Relaxed structures: ZrHf3Al2N2

The amount of Ga in ZrHf3Al2N2 was varied, by putting it in place of one Al atom (next to 6 Al and 6 Hf) in cells of 32 and 16 atoms. In each cell the atoms and the lattice relaxed.

ZrHf3Al2N2 (P3m1), relaxed in PBEsol (VASP):
{"group": "P3m1", "cell": {"a": 3.178, "c": 14.227}, "sites": [["Al", "1b", "1/3", "2/3", 0.2496], ["Al", "1c", "2/3", "1/3", 0.7519], ["Hf", "1b", "1/3", "2/3", 0.9131], ["Hf", "1c", "2/3", "1/3", 0.0892], ["Hf", "1c", "2/3", "1/3", 0.4103], ["N", "1a", 0, 0, 0.001], ["N", "1a", 0, 0, 0.4962], ["Zr", "1b", "1/3", "2/3", 0.5888]]}

ZrHf3Al2N2 (P3m1), relaxed in MS2 (VASP):
{"group": "P3m1", "cell": {"a": 3.185, "c": 14.219}, "sites": [["Al", "1b", "1/3", "2/3", 0.2494], ["Al", "1c", "2/3", "1/3", 0.7525], ["Hf", "1b", "1/3", "2/3", 0.913], ["Hf", "1c", "2/3", "1/3", 0.0896], ["Hf", "1c", "2/3", "1/3", 0.4096], ["N", "1a", 0, 0, 0.0011], ["N", "1a", 0, 0, 0.4956], ["Zr", "1b", "1/3", "2/3", 0.5892]]}

Ga substituting for Al (next to 6 Al and 6 Hf) in ZrHf3Al2N2 (P3m1), 12.5% Ga, relaxed in PBEsol (VASP):
{"group": "P3m1", "cell": {"a": 6.359, "c": 14.181}, "sites": [["Al", "1c", "2/3", "1/3", 0.7519], ["Al", "3d", 0.1666, 0.3333, 0.7519], ["Al", "3d", 0.5014, 0.0027, 0.2496], ["Ga", "1a", 0, 0, 0.2496], ["Hf", "1a", 0, 0, 0.9137], ["Hf", "1c", "2/3", "1/3", 0.0891], ["Hf", "1c", "2/3", "1/3", 0.4103], ["Hf", "3d", 0.0003, 0.5001, 0.9136], ["Hf", "3d", 0.1666, 0.3332, 0.0904], ["Hf", "3d", 0.1666, 0.3332, 0.4091], ["N", "1b", "1/3", "2/3", 0.002], ["N", "1b", "1/3", "2/3", 0.4951], ["N", "3d", 0.3328, 0.1664, 0.4955], ["N", "3d", 0.3329, 0.1664, 0.0017], ["Zr", "1a", 0, 0, 0.5881], ["Zr", "3d", 0.0003, 0.5001, 0.5883]]}

Ga substituting for Al (next to 6 Al and 6 Hf) in ZrHf3Al2N2 (P3m1), 12.5% Ga, relaxed in MS2 (VASP):
{"group": "P3m1", "cell": {"a": 6.371, "c": 14.179}, "sites": [["Al", "1c", "2/3", "1/3", 0.7526], ["Al", "3d", 0.1665, 0.333, 0.7525], ["Al", "3d", 0.5018, 0.0035, 0.2494], ["Ga", "1a", 0, 0, 0.2496], ["Hf", "1a", 0, 0, 0.9136], ["Hf", "1c", "2/3", "1/3", 0.0894], ["Hf", "1c", "2/3", "1/3", 0.4097], ["Hf", "3d", 0.0003, 0.5002, 0.9134], ["Hf", "3d", 0.1665, 0.3329, 0.0906], ["Hf", "3d", 0.1665, 0.3331, 0.4084], ["N", "1b", "1/3", "2/3", 0.0023], ["N", "1b", "1/3", "2/3", 0.4944], ["N", "3d", 0.333, 0.1665, 0.495], ["N", "3d", 0.333, 0.1665, 0.0017], ["Zr", "1a", 0, 0, 0.5887], ["Zr", "3d", 0.0003, 0.5001, 0.5889]]}

Ga substituting for Al (next to 6 Al and 6 Hf) in ZrHf3Al2N2 (P3m1), 25% Ga, relaxed in PBEsol (VASP):
16
Lattice="1.5896 -2.7533 0 -3.1793 0 0 0 0 -28.2927" pbc="T T T"
Hf -1.59 -0.918 -27.126
Al 0 -1.836 -24.83
Zr -1.59 -0.918 -22.507
N 0 0 -21.189
Hf 0 -1.836 -19.967
Al -1.59 -0.918 -17.677
Hf 0 -1.836 -15.391
N 0 0 -14.137
Hf -1.59 -0.918 -12.887
Al 0 -1.836 -10.592
Zr -1.59 -0.918 -8.266
N 0 0 -6.945
Hf 0 -1.836 -5.732
Ga -1.59 -0.918 -3.53
Hf 0 -1.836 -1.332
N 0 0 -0.087

Ga substituting for Al (next to 6 Al and 6 Hf) in ZrHf3Al2N2 (P3m1), 25% Ga, relaxed in MS2 (VASP):
16
Lattice="1.5924 -2.7582 0 -3.1849 0 0 0 0 -28.2766" pbc="T T T"
Hf -1.592 -0.919 -27.109
Al 0 -1.839 -24.823
Zr -1.592 -0.919 -22.498
N 0 0 -21.165
Hf 0 -1.839 -19.942
Al -1.592 -0.919 -17.661
Hf 0 -1.839 -15.386
N 0 0 -14.128
Hf -1.592 -0.919 -12.876
Al 0 -1.839 -10.595
Zr -1.592 -0.919 -8.273
N 0 0 -6.937
Hf 0 -1.839 -5.723
Ga -1.592 -0.919 -3.532
Hf 0 -1.839 -1.339
N 0 0 -0.089
